Relaxed structures: RuCuAl4

A uniaxial stress strained RuCuAl4 along [110]. Positive strain is tensile. The atoms and the rest of the lattice relaxed, so that the only stress is the imposed one.

RuCuAl4 (I422), -0.5% uniaxial strain along [110], relaxed in PBE (GPAW):
{"group": "F222", "cell": {"a": 5.177, "b": 8.443, "c": 8.5}, "sites": [["Al", "8h", 0.25, 0.25, 0.0779], ["Al", "8i", 0.25, 0.0767, 0.75], ["Cu", "4a", 0, 0, 0], ["Ru", "4b", 0, 0, 0.5]]}

RuCuAl4 (I422), +0.5% uniaxial strain along [110], relaxed in PBE (GPAW):
{"group": "F222", "cell": {"a": 5.166, "b": 8.467, "c": 8.528}, "sites": [["Al", "8h", 0.25, 0.25, 0.0781], ["Al", "8i", 0.25, 0.0769, 0.75], ["Cu", "4a", 0, 0, 0], ["Ru", "4b", 0, 0, 0.5]]}

RuCuAl4 (I422), +1% uniaxial strain along [110], relaxed in PBE (GPAW):
{"group": "F222", "cell": {"a": 5.161, "b": 8.452, "c": 8.571}, "sites": [["Al", "8h", 0.25, 0.25, 0.0788], ["Al", "8i", 0.25, 0.0762, 0.75], ["Cu", "4a", 0, 0, 0], ["Ru", "4b", 0, 0, 0.5]]}

RuCuAl4 (I422), +1% uniaxial strain along [110], other dimensions held, relaxed in PBE (GPAW):
{"group": "F222", "cell": {"a": 5.172, "b": 8.486, "c": 8.571}, "sites": [["Al", "8h", 0.25, 0.25, 0.0776], ["Al", "8i", 0.25, 0.0757, 0.75], ["Cu", "4a", 0, 0, 0], ["Ru", "4b", 0, 0, 0.5]]}
